Computed properties of Na2Li2TaNb3O12 (R3)

Na2Li2TaNb3O12 was built from NaLiNb2O6 (R3; itself made from LiNbO3 by substitution) by replacing 25% of the Nb by Ta in an ordered pattern. Its cell repeats the parent's along one axis only, so it is a superlattice, whose gap and energy can be far from those of a well-mixed alloy.

Method
LDA: plane-wave DFT, gave the structure
PBE0: hybrid DFT, at the LDA geometry
MACE-MPA-0: machine-learned potential, relaxed for itself

Computing times, on virtual CPUs of a shared Intel Xeon (Granite Rapids) server
Method | k-points | One run
LDA | 4×4×4 | 76 s on 1 CPU
r2SCAN+D3(BJ) | 4×4×4 | 47 s on 1 CPU
PBE0 | 2×2×2 | 61 s on 1 CPU
MACE-MPA-0 | n/a | under 1 s on 1 CPU
One run is the wall time to compute the 20-atom cell from scratch, at fixed geometry with those k-points, plus any analysis of its bands, orbitals and charges, which differs between methods.

In LDA, the valence edge lies off the points of symmetry and was only roughly located, which at times puts the hole mass 10% or more off.

Structure
Trigonal, R3 (No. 146, hexagonal axes), with a = 5.267 Å, c = 27.323 Å
Li 3a (0, 0, 0.3576), 3a (0, 0, 0.8563)
O 9b (0.3219, 0.2438, 0.3007), 9b (0.5901, 0.0120, 0.1341), 9b (0.0583, 0.3393, 0.2164), 9b (0.3286, 0.0513, 0.0496)
Na 3a (0, 0, 0.1175), 3a (0, 0, 0.6187)
Ta 3a (0, 0, 0.5021)
Nb 3a (0, 0, 0.0018), 3a (0, 0, 1/4), 3a (0, 0, 3/4)

Na has 6 O at 2.24 to 2.47 Å; Li has 6 O at 2.15 to 2.18 Å; Ta has 6 O at 1.89 to 2.07 Å.

Stability
At 0 K, LDA finds no imaginary vibration at the zone centre.

Properties
Property | Method and value
Band gap (eV) | LDA gives 3.18, PBE0 gives 5.44
Formation energy (eV/atom) | LDA gives −2.865, MACE-MPA-0 gives −2.659
Volume per atom (Å³) | LDA gives 10.94, MACE-MPA-0 gives 11.91
Bulk modulus (GPa) | LDA gives 121, MACE-MPA-0 gives 89
Harmonic-mean electron mass (m_e) | LDA gives 1.240
Harmonic-mean hole mass (m_e) | LDA gives 2.43

In LDA the gap is nearly direct in this ordered cell; the valence edge is mainly O p; the conduction edge is mainly Nb d.